Crystal record: SnPtSSe3 (Cm)

The starting structure is that of PtSe2 (P-3m1), with 1/2 of the Pt replaced by Sn and 1/4 of the Se replaced by S in one ordered arrangement.

Method
HSE06+D3: hybrid DFT (VASP), gave the structure
r2SCAN+D3(BJ): meta-GGA DFT (VASP), relaxed for itself
r2SCAN+rVV10: meta-GGA DFT (VASP), at the HSE06+D3 geometry
rev-vdW-DF2: plane-wave DFT (VASP), relaxed for itself

Computing times, on virtual CPUs of a shared Intel Xeon server
Method | k-points | One run
HSE06+D3 (VASP) | 4×3×4 | 9 min on 8 CPUs
rev-vdW-DF2 (VASP) | 10×7×10 | 90 s on 6 CPUs
r2SCAN+D3(BJ) (VASP) | 10×7×10 | 3.3 min on 4 CPUs
r2SCAN+rVV10 (VASP) | 10×7×10 | 4.4 min on 4 CPUs
TASK (VASP) | 10×7×10 | 28 min on 2 CPUs
One run is the wall time to compute the 6-atom cell from scratch, at fixed geometry with those k-points, plus any analysis of its bands, orbitals and charges, which differs between methods. Semilocal runs correct the energies, forces and stresses of HSE06+D3 (VASP) for a coarse k-mesh, and a single run's time leaves them out.

Spin-orbit coupling is left out of the properties listed below, though the crystal holds Pt. The formation energy's elemental references include the S8 molecule. HSE06+D3 (VASP): In tests on layered crystals, this functional mostly had a layer's own lattice within 1%, but put the layers 2 to 3% too far apart. The HSE06+D3 k-mesh is coarse, which can put its gap about 0.05 eV off. The density of states is a broadened average over interpolated bands, and can be 20% or more from the value at the Fermi level itself.

Structure
The crystal is monoclinic (Cm). Its primitive cell in extended XYZ format, in Å:
6
Lattice="0 3.7166 0 -3.2232 0 5.5439 3.5876 -1.8583 5.5207" pbc="T T T"
S -0.2 0 9.339
Se -0.885 0 4.276
Se 0.641 1.858 1.77
Se 1.219 1.858 6.775
Sn 3.564 1.858 5.485
Pt 1.953 0 8.298

Properties
Method | Band gap (eV) | Formation energy (eV/atom) | Volume per atom (Å³) | Density of states at E_F (states/eV per atom)
HSE06+D3 | 1.04 | n/a | 23.34 | n/a
r2SCAN+D3(BJ) | 0.42 | −0.481 | 23.10 | n/a
r2SCAN+rVV10 | 0.62 | n/a | n/a | n/a
rev-vdW-DF2 | 0.00 | −0.408 | 22.88 | 0.06

In HSE06+D3 the valence edge is mainly Se p. Local-orbital vdW-DF2 in the program SIESTA disagrees on the volume per atom, giving 26.73 Å³.